PtGe2Te3 (Immm)

PtGe2Te3 was derived from SnGe2Te3 (Immm; itself made from GeTe by substitution) by replacing Sn by Pt.

Structure relaxed by r2SCAN in the program VASP. Relaxed separately: PBEsol (Quantum ESPRESSO) and the machine-learned potential PET-OMat-S.

Computing times, on virtual CPUs of a shared Intel Xeon server
Method | k-points | One run
r2SCAN (VASP) | 9×9×9 | not given
r2SCAN (GPAW) | 9×9×9 | 5.3 min on 8 CPUs
PBEsol (Quantum ESPRESSO) | 9×9×9 | not given
PET-OMat-S | n/a | under 1 s on 1 CPU
One run is the wall time to compute the 6-atom cell from scratch, at fixed geometry with those k-points, plus any analysis of its bands, orbitals and charges, which differs between methods.

A machine-learned potential finds that this structure, once disturbed, distorts and gains at least 15 meV per atom. The density of states is a broadened average over interpolated bands, and can be 20% or more from the value at the Fermi level itself.

The crystal is orthorhombic (Immm). Its primitive cell in extended XYZ format, in Å:
6
Lattice="-4.0854 0 0 0 5.8004 0 2.0427 -2.9002 -6.0966" pbc="T T T"
Ge 0 0 -4.015
Ge -2.043 2.9 -2.082
Pt 0 0 0
Te 0 2.9 0
Te 0 2.9 -4.26
Te -2.043 0 -1.836

Method | Formation energy (eV/atom) | Volume per atom (Å³) | Density of states at E_F (states/eV per atom)
r2SCAN | −0.053 | 24.08 | 0.39
PBEsol | −0.095 | 23.45 | 0.41
PET-OMat-S | −0.094 | 24.84 | n/a

It has no band gap in r2SCAN.

At 0 K, PET-OMat-S finds it unstable, with imaginary vibration at the zone centre (down to 52i cm⁻¹).